Monoclinic LiLu4Mn3Sn4 from first principles

The starting structure is that of LiLuSn (P63mc), with the Li on one of its sites replaced by Mn.

VASP relaxed the atoms and the lattice in PBE, with PBE PAW potentials (Li_sv, Mn_pv, Sn_d, Lu_3), a 520 eV cutoff, Gaussian smearing of 0.1 eV and 3×3×4 k-points along the computed cell's own vectors. The spins are collinear and spin–orbit coupling is left out, so no moment has an orbital part. An atom's moment is the part within a sphere round it, so the atoms' moments needn't add up to the cell's. In a test, such moments on V to Ni lay typically 0.2 to 0.4 μB from measured ordered moments. In a test, a search of spin orders like the one below ended with antiparallel spins for three in four known antiferromagnets, and with parallel ones for seven in eight ferromagnets.

Computing times, on virtual CPUs of a shared Intel Xeon server
Method | k-points | Work | Runs | Total CPU time
PBE (VASP) | 3×3×4 | 1 cell of 24 atoms, relaxed | 11 | 13 h
A total includes any relaxation, mostly from another method's geometry, and further runs for band edges, spin states, other properties or references, whose cells and meshes can differ.

A machine-learned potential finds that the relaxed structure, once disturbed, distorts and gains about 12 meV per atom or more. The relaxed crystal lies within 0.1 Å of the higher symmetry P63mc. In a test of crystals so near a higher symmetry, about one in twenty had stopped over 1 meV per atom short of its minimum. The PBE formation energy is against the pure elements, each relaxed by the same method, and has no fitted corrections. In a test on known compounds, such values lay typically 0.05 eV per atom from measured enthalpies, and over 0.18 in one case of ten. It doesn't show whether the crystal is stable against other compounds.

Property | Method and value
Net spin moment of the 24-atom cell | PBE gives 13.40 μB
Formation energy | PBE gives −0.348 eV/atom
Volume | PBE gives 21.28 Å³ per atom

In PBE the state given has antiparallel spins that don't cancel, and no gap or one of under 0.1 eV. Its spins started with sizes of 4 μB on Mn. The crystal was first relaxed from a start with parallel spins, and two other patterns of signs were then tried at that geometry. The lower lay 17 meV per atom of Mn below the first state, so it was relaxed in its turn and is the one given. The first had parallel spins, with a net moment of 19.50 μB for this cell. An order that wasn't tried may lie lower. The relaxation kept the symmetry of the atoms and their starting spins. Any distortions of under 0.02 Å were then averaged out. The crystal started in the space group P63mc and ended in Cm. That change may belong to this one state at 0 K, and need not be seen in a sample.

The crystal is monoclinic, Cm (No. 8), with a = 16.419 Å, b = 9.414 Å, c = 6.610 Å, β = 90.0°. These and the sites are of the conventional cell, and the computed one has 24 atoms.

Element | Site | Position | Spin moment in PBE (μB)
Li | 2a | 0.3334, 0, 0.7616 | 0.00
Li | 2a | 0.6672, 0, 0.2618 | 0.00
Mn | 4b | 0.4179, 0.2492, 0.2484 | 3.41
Mn | 2a | 0.1666, 0, 0.2496 | 3.38
Mn | 4b | 0.0825, 0.2504, 0.7496 | 3.38
Mn | 2a | 0.8318, 0, 0.7489 | −3.39
Sn | 4b | 0.4160, 0.2497, 0.7543 | −0.01
Sn | 2a | 0.1678, 0, 0.7537 | −0.04
Sn | 4b | 0.0845, 0.2517, 0.2539 | −0.04
Sn | 2a | 0.8323, 0, 0.2544 | −0.01
Sn | 2a | 0.3323, 0, 0.2497 | −0.03
Sn | 2a | 0.6665, 0, 0.7493 | 0.00
Lu | 4b | 0.2496, 0.2522, 0.0015 | −0.04
Lu | 2a | 0.5007, 0, 0.0012 | −0.14
Lu | 4b | 0.2509, 0.2484, 0.5027 | −0.04
Lu | 2a | 0.4981, 0, 0.5028 | −0.14
Lu | 2a | 0.0004, 0, 0.0014 | −0.13
Lu | 2a | 0.0002, 0, 0.5029 | −0.12